Relaxed structures: Be2Hg2ZnS5

A uniaxial stress strained Be2Hg2ZnS5 along [110]. Positive strain is tensile. Indices refer to the conventional cell of the ordered crystal (I-4m2). The atoms and the rest of the lattice relaxed, so that the only stress is the imposed one.

Be2Hg2ZnS5 (I-4m2), relaxed in LDA (VASP):
{"group": "I-4m2", "cell": {"a": 3.681, "c": 27.654}, "sites": [["Be", "4e", 0, 0, 0.2904], ["Hg", "4e", 0, 0, 0.1098], ["S", "2c", 0, 0.5, 0.25], ["S", "4f", 0, 0.5, 0.0485], ["S", "4f", 0, 0.5, 0.6711], ["Zn", "2b", 0, 0, 0.5]]}

Be2Hg2ZnS5 (I-4m2), -1.2% uniaxial strain along [110], relaxed in r2SCAN (our DFT code):
{"group": "F222", "cell": {"a": 5.21, "b": 5.296, "c": 28.272}, "sites": [["Be", "8g", 0, 0, 0.2904], ["Hg", "8g", 0, 0, 0.1097], ["S", "4c", 0.25, 0.25, 0.25], ["S", "8h", 0.25, 0.25, 0.0485], ["S", "8h", 0.25, 0.25, 0.6709], ["Zn", "4b", 0, 0, 0.5]]}

Be2Hg2ZnS5 (I-4m2), -1.2% uniaxial strain along [110], relaxed in PBEsol (our DFT code):
{"group": "F222", "cell": {"a": 5.182, "b": 5.267, "c": 27.963}, "sites": [["Be", "8g", 0, 0, 0.2904], ["Hg", "8g", 0, 0, 0.1098], ["S", "4c", 0.25, 0.25, 0.25], ["S", "8h", 0.25, 0.25, 0.0488], ["S", "8h", 0.25, 0.25, 0.6709], ["Zn", "4b", 0, 0, 0.5]]}

Be2Hg2ZnS5 (I-4m2), -2.4% uniaxial strain along [110], relaxed in r2SCAN (our DFT code):
{"group": "F222", "cell": {"a": 5.147, "b": 5.319, "c": 28.393}, "sites": [["Be", "8g", 0, 0, 0.2905], ["Hg", "8g", 0, 0, 0.1096], ["S", "4c", 0.25, 0.25, 0.25], ["S", "8h", 0.25, 0.25, 0.0485], ["S", "8h", 0.25, 0.25, 0.6708], ["Zn", "4b", 0, 0, 0.5]]}

Be2Hg2ZnS5 (I-4m2), -2.4% uniaxial strain along [110], relaxed in PBEsol (our DFT code):
{"group": "F222", "cell": {"a": 5.119, "b": 5.289, "c": 28.087}, "sites": [["Be", "8g", 0, 0, 0.2905], ["Hg", "8g", 0, 0, 0.1098], ["S", "4c", 0.25, 0.25, 0.25], ["S", "8h", 0.25, 0.25, 0.0488], ["S", "8h", 0.25, 0.25, 0.6709], ["Zn", "4b", 0, 0, 0.5]]}

Be2Hg2ZnS5 (I-4m2), -3.6% uniaxial strain along [110], relaxed in r2SCAN (our DFT code):
{"group": "F222", "cell": {"a": 5.084, "b": 5.343, "c": 28.516}, "sites": [["Be", "8g", 0, 0, 0.2905], ["Hg", "8g", 0, 0, 0.1096], ["S", "4c", 0.25, 0.25, 0.25], ["S", "8h", 0.25, 0.25, 0.0485], ["S", "8h", 0.25, 0.25, 0.6708], ["Zn", "4b", 0, 0, 0.5]]}

Be2Hg2ZnS5 (I-4m2), -3.6% uniaxial strain along [110], relaxed in PBEsol (our DFT code):
{"group": "F222", "cell": {"a": 5.056, "b": 5.312, "c": 28.213}, "sites": [["Be", "8g", 0, 0, 0.2905], ["Hg", "8g", 0, 0, 0.1097], ["S", "4c", 0.25, 0.25, 0.25], ["S", "8h", 0.25, 0.25, 0.0488], ["S", "8h", 0.25, 0.25, 0.6708], ["Zn", "4b", 0, 0, 0.5]]}

Be2Hg2ZnS5 (I-4m2), -3.6% uniaxial strain along [110], relaxed in LDA (VASP):
{"group": "F222", "cell": {"a": 5.019, "b": 5.273, "c": 28.034}, "sites": [["Be", "8g", 0, 0, 0.2905], ["Hg", "8g", 0, 0, 0.1097], ["S", "4c", 0.25, 0.25, 0.25], ["S", "8h", 0.25, 0.25, 0.0485], ["S", "8h", 0.25, 0.25, 0.671], ["Zn", "4b", 0, 0, 0.5]]}

Be2Hg2ZnS5 (I-4m2), -3.6% uniaxial strain along [110], other dimensions held, relaxed in r2SCAN (our DFT code):
{"group": "F222", "cell": {"a": 5.084, "b": 5.274, "c": 28.156}, "sites": [["Be", "8g", 0, 0, 0.2904], ["Hg", "8g", 0, 0, 0.1098], ["S", "4c", 0.25, 0.25, 0.25], ["S", "8h", 0.25, 0.25, 0.0486], ["S", "8h", 0.25, 0.25, 0.6711], ["Zn", "4b", 0, 0, 0.5]]}

Be2Hg2ZnS5 (I-4m2), -3.6% uniaxial strain along [110], other dimensions held, relaxed in PBEsol (our DFT code):
{"group": "F222", "cell": {"a": 5.056, "b": 5.245, "c": 27.839}, "sites": [["Be", "8g", 0, 0, 0.2903], ["Hg", "8g", 0, 0, 0.11], ["S", "4c", 0.25, 0.25, 0.25], ["S", "8h", 0.25, 0.25, 0.0488], ["S", "8h", 0.25, 0.25, 0.6712], ["Zn", "4b", 0, 0, 0.5]]}
